Relaxed structures: Ge10Si5C

One point defect at a time was put into Ge10Si5C: Si vacancy (site 3 of 5); Ge vacancy (site 5 of 10). The perfect cell has 32 atoms. Its lattice was held, and the atoms relaxed.

Ge10Si5C (started in P1), relaxed in r2SCAN+D3(BJ):
{"group": "Cm", "cell": {"a": 25.205, "b": 3.852, "c": 6.679, "beta": 95.11}, "sites": [["C", "2a", 0.3773, 0.5, 0.6198], ["Ge", "2a", 0.1201, 0, 0.3745], ["Ge", "2a", 0.1267, 0.5, 0.8749], ["Ge", "2a", 0.2243, 0.5, 0.909], ["Ge", "2a", 0.2512, 0.5, 0.265], ["Ge", "2a", 0.2545, 0, 0.7377], ["Ge", "2a", 0.3485, 0.5, 0.3219], ["Ge", "2a", 0.3518, 0, 0.7512], ["Ge", "2a", 0.3768, 0, 0.1292], ["Ge", "2a", 0.4578, 0.5, 0.6452], ["Ge", "2a", 0.498, 0.5, 0.9924], ["Si", "2a", 0.089, 0.5, 0.5364], ["Si", "2a", 0.0928, 0, 0.0253], ["Si", "2a", 0.215, 0, 0.4058], ["Si", "2a", 0.4704, 0, 0.1602], ["Si", "2a", 0.4955, 0, 0.5015]]}

A neutral Si vacancy (site 3 of 5) in Ge10Si5C (P1), 32-atom cell, relaxed in r2SCAN:
31
Lattice="0 7.7319 0 -0.5925 3.866 6.6786 12.6506 -1.933 -0.0078" pbc="T T T"
Ge 0.046 3.871 0.048
Ge 0.007 7.73 0.003
Ge 6.927 0.054 0.632
Ge 6.924 3.814 0.634
Ge 9.376 -0.011 0.802
Ge 9.379 3.876 0.81
Ge 3.675 1.934 1.727
Ge 3.605 5.797 1.663
Ge 6.073 5.802 1.707
Ge 6.191 1.934 2.112
Ge 0.824 7.729 2.35
Ge 0.86 3.868 2.37
C 2.884 3.876 2.546
C 2.862 7.721 2.539
Si 10.088 3.846 3.081
Si 10.085 7.749 3.069
Si -0.204 1.943 3.32
Si -0.196 5.787 3.344
Si 6.882 5.801 3.918
Ge 9.064 1.93 4.087
Ge 9.257 5.8 4.151
Ge 3.453 3.872 4.52
Ge 3.438 7.725 4.514
Ge 5.898 3.857 4.87
Ge 5.889 7.742 4.871
Si 0.262 5.802 5.619
Si 0.244 9.664 5.59
Ge 2.601 9.667 5.805
Ge 2.637 5.796 5.855
Si 9.65 9.663 6.408
Si 9.722 5.8 6.487

A neutral Si vacancy (site 3 of 5) in Ge10Si5C (P1), 32-atom cell, relaxed in PBEsol (doubtful: it relaxed to a cell whose proportions differ from the given one's by over 8%):
31
Lattice="0 7.7262 0 -0.5886 3.8631 6.6731 12.6265 -1.9315 -0.0026" pbc="T T T"
Ge 0.046 3.862 0.052
Ge 6.873 0.08 0.622
Ge 6.875 3.781 0.621
Ge 9.327 -0.013 0.806
Ge 9.339 3.876 0.815
Ge 3.6 5.793 1.678
Ge 6.073 5.794 1.717
Ge 3.691 1.932 1.751
Ge 6.217 1.931 2.262
Ge 0.827 7.724 2.347
Ge 0.876 3.863 2.371
C 2.889 3.874 2.542
C 2.857 7.712 2.534
Si 10.058 3.832 3.088
Si 10.048 7.76 3.073
Si -0.218 1.946 3.312
Si -0.201 5.778 3.341
Si 6.847 5.799 3.944
Ge 8.942 1.932 4.074
Ge 9.23 5.798 4.147
Ge 3.478 3.86 4.498
Ge 3.459 7.725 4.49
Ge 5.944 3.743 4.81
Ge 5.934 7.855 4.805
Si 0.3 5.796 5.612
Si 0.246 9.656 5.581
Ge 2.606 9.659 5.808
Ge 2.689 5.791 5.862
Si 9.614 9.659 6.389
Si 9.7 5.792 6.487
Ge 12.032 1.933 6.67

A neutral Ge vacancy (site 5 of 10) in Ge10Si5C (P1), 32-atom cell, relaxed in r2SCAN:
31
Lattice="0 7.7319 0 -0.5925 3.866 6.6786 12.6506 -1.933 -0.0078" pbc="T T T"
Ge 0.018 7.724 0.041
Ge 0.059 3.872 0.051
Ge 6.874 0.149 0.632
Ge 6.877 3.718 0.638
Ge 9.339 0.01 0.805
Ge 9.346 3.856 0.82
Ge 3.594 5.8 1.701
Ge 6.057 5.8 1.694
Ge 3.811 1.932 1.774
Ge 0.89 3.874 2.367
Ge 0.872 7.723 2.359
C 2.904 3.942 2.573
C 2.894 7.658 2.57
Si 10.126 3.866 3.08
Si 10.128 7.732 3.057
Si -0.167 1.938 3.32
Si -0.168 5.794 3.358
Si 6.753 1.93 3.875
Si 6.862 5.802 3.909
Ge 9.168 1.928 4.107
Ge 9.247 5.805 4.155
Ge 3.422 3.904 4.547
Ge 3.409 7.693 4.547
Ge 5.85 3.89 4.873
Ge 5.842 7.708 4.877
Si 0.289 5.793 5.644
Si 0.26 9.669 5.598
Ge 2.609 9.669 5.825
Ge 2.654 5.795 5.913
Si 9.736 5.801 6.489
Si 9.675 9.663 6.462

A neutral Ge vacancy (site 5 of 10) in Ge10Si5C (P1), 32-atom cell, relaxed in PBEsol (doubtful: it relaxed to a cell whose proportions differ from the given one's by over 8%):
31
Lattice="0 7.7262 0 -0.5886 3.8631 6.6731 12.6265 -1.9315 -0.0026" pbc="T T T"
Ge 12.601 5.786 0.037
Ge 0.072 3.871 0.07
Ge 6.833 0.26 0.667
Ge 6.839 3.611 0.674
Ge 9.301 0.009 0.785
Ge 9.313 3.856 0.806
Ge 6.08 5.801 1.668
Ge 3.606 5.795 1.751
Ge 3.874 1.929 1.909
Ge 0.923 3.871 2.386
Ge 0.879 7.711 2.367
C 2.918 3.949 2.615
C 2.886 7.633 2.607
Si 10.111 7.734 3.033
Si 10.11 3.858 3.066
Si -0.166 1.939 3.318
Si -0.164 5.781 3.373
Si 6.595 1.93 3.565
Si 6.85 5.802 3.901
Ge 9.053 1.925 4.021
Ge 9.24 5.805 4.144
Ge 3.452 3.921 4.572
Ge 3.419 7.666 4.57
Ge 5.888 3.852 4.862
Ge 5.867 7.74 4.867
Si 0.272 9.668 5.599
Si 0.323 5.782 5.663
Ge 2.625 9.665 5.862
Ge 2.691 5.784 6.014
Si 9.593 9.657 6.388
Si 9.731 5.797 6.483

A neutral Ge vacancy (site 5 of 10) in Ge10Si5C (P1), 32-atom cell, relaxed in r2SCAN+D3(BJ):
31
Lattice="0 7.7041 0 -0.5903 3.852 6.6524 12.6025 -1.926 -0.0078" pbc="T T T"
Ge 0.005 7.695 0.041
Ge 0.061 3.86 0.056
Ge 6.843 0.172 0.635
Ge 6.846 3.681 0.642
Ge 9.299 0.01 0.793
Ge 9.307 3.843 0.811
Ge 3.585 5.779 1.704
Ge 6.04 5.781 1.678
Ge 3.847 1.926 1.789
Ge 0.892 3.863 2.362
Ge 0.867 7.691 2.351
C 2.894 3.951 2.579
C 2.878 7.604 2.574
Si 10.091 7.705 3.036
Si 10.085 3.851 3.064
Si -0.164 1.931 3.306
Si -0.171 5.771 3.353
Si 6.69 1.923 3.79
Si 6.835 5.782 3.889
Ge 9.11 1.919 4.067
Ge 9.213 5.786 4.134
Ge 3.416 3.899 4.541
Ge 3.397 7.656 4.541
Ge 5.837 3.872 4.852
Ge 5.824 7.685 4.857
Si 0.295 5.771 5.633
Si 0.261 9.636 5.577
Ge 2.603 9.634 5.812
Ge 2.653 5.773 5.92
Si 9.62 9.628 6.417
Si 9.702 5.781 6.46
